Relaxed structures: AgCuS

Films of AgCuS with (100) faces were cut to different thicknesses. Each has the bulk's composition, and bare surfaces. The in-plane lattice was held at the bulk's, and all atoms relaxed.

The (100) surface of AgCuS (Cmcm), 3.9 Å film, relaxed in PBEsol (VASP):
12
Lattice="8.0455 0 0 0 6.7237 0 0 0 14.9496" pbc="T T F"
Ag 0 3.362 5.956
Ag 4.023 3.362 5.956
S 2.011 2.149 6.097
S 6.034 4.575 6.097
Cu 2.011 0.442 7.403
Cu 6.034 6.281 7.403
Cu 6.034 2.92 7.546
Cu 2.011 3.804 7.546
S 6.034 1.213 8.852
S 2.011 5.511 8.852
Ag 0 0 8.993
Ag 4.023 0 8.993

The (100) surface of AgCuS (Cmcm), 5.8 Å film, relaxed in PBEsol (VASP):
18
Lattice="8.0455 0 0 0 6.7237 0 0 0 16.8992" pbc="T T F"
S 2.011 2.227 6.215
S 6.034 4.497 6.215
Cu 2.011 0.21 6.933
Ag 0 3.362 6.902
Ag 4.023 3.362 6.902
Cu 6.034 6.514 6.933
Ag 0 0 8.45
Ag 4.023 0 8.45
S 6.034 1.406 8.45
Cu 2.011 2.304 8.45
Cu 6.034 4.42 8.45
S 2.011 5.318 8.45
Cu 2.011 0.21 9.966
Ag 0 3.362 9.997
Ag 4.023 3.362 9.997
Cu 6.034 6.514 9.966
S 2.011 2.227 10.684
S 6.034 4.497 10.684
